Relaxed structures: CeSbTe

Films of CeSbTe were cut with (001), (100) or (101) faces. Each has the bulk's composition, and bare surfaces. The in-plane lattice was held at the bulk's, and all atoms relaxed.

CeSbTe (P4/nmm), spin-polarized, relaxed in PBEsol (our DFT code):
{"group": "P4/nmm", "origin": 2, "cell": {"a": 4.318, "c": 9.051}, "sites": [["Ce", "2c", 0.25, 0.25, 0.7264], ["Sb", "2a", 0.25, 0.75, 0], ["Te", "2c", 0.25, 0.25, 0.3669]]}

The (001) surface of CeSbTe (P4/nmm), 9.0 Å film, spin-polarized, relaxed in PBEsol (our DFT code):
6
Lattice="4.3175 0 0 0 4.3175 0 0 0 19.6312" pbc="T T F"
Te 2.159 0 6.428
Ce 0 2.159 7.361
Sb 0 0 9.816
Sb 2.159 2.159 9.816
Ce 2.159 0 12.27
Te 0 2.159 13.203

The (001) surface of CeSbTe (P4/nmm), 9.0 Å film, spin-polarized, relaxed in r2SCAN (VASP):
6
Lattice="4.3716 0 0 0 4.3716 0 0 0 19.6312" pbc="T T F"
Te 2.186 0 6.215
Ce 0 2.186 7.234
Sb 0 0 9.816
Sb 2.186 2.186 9.816
Ce 2.186 0 12.398
Te 0 2.186 13.416

The (100) surface of CeSbTe (P4/nmm), 8.6 Å film, spin-polarized, relaxed in PBEsol (our DFT code):
12
Lattice="4.3175 0 0 0 9.0514 0 0 0 19.4749" pbc="T T F"
Te 0 3.371 6.313
Sb 2.159 8.83 6.537
Ce 0 6.377 6.872
Ce 2.159 2.481 8.369
Sb 0 9.001 8.62
Te 2.159 5.716 8.921
Te 0 3.335 10.554
Sb 2.159 0.05 10.855
Ce 0 6.57 11.106
Ce 2.159 2.675 12.603
Sb 0 0.221 12.938
Te 2.159 5.681 13.161

The (101) surface of CeSbTe (P4/nmm), 7.8 Å film, spin-polarized, relaxed in PBEsol (our DFT code):
12
Lattice="10.0284 0 0 0 4.3175 0 0 0 19.8808" pbc="T T F"
Te 3.128 2.159 6.474
Sb 8.864 2.159 6.984
Ce 1.42 0 7.931
Ce 5.781 2.159 8.08
Sb 8.214 0 8.824
Te 4.198 0 9.637
Te 1.175 2.159 10.244
Sb 7.188 2.159 11.057
Ce 9.62 0 11.801
Ce 3.953 2.159 11.949
Sb 6.538 0 12.896
Te 2.245 0 13.407

The (101) surface of CeSbTe (P4/nmm), 7.8 Å film, spin-polarized, relaxed in r2SCAN (VASP):
12
Lattice="10.4306 0 0 0 4.3716 0 0 0 19.8808" pbc="T T F"
Te 3.296 2.186 6.355
Sb 9.105 2.186 6.872
Ce 1.556 0 7.85
Ce 5.959 2.186 8.037
Sb 8.593 0 8.71
Te 4.343 0 9.624
Te 1.245 2.186 10.257
Sb 7.426 2.186 11.171
Ce 10.06 0 11.843
Ce 4.032 2.186 12.031
Sb 6.914 0 13.009
Te 2.293 0 13.526
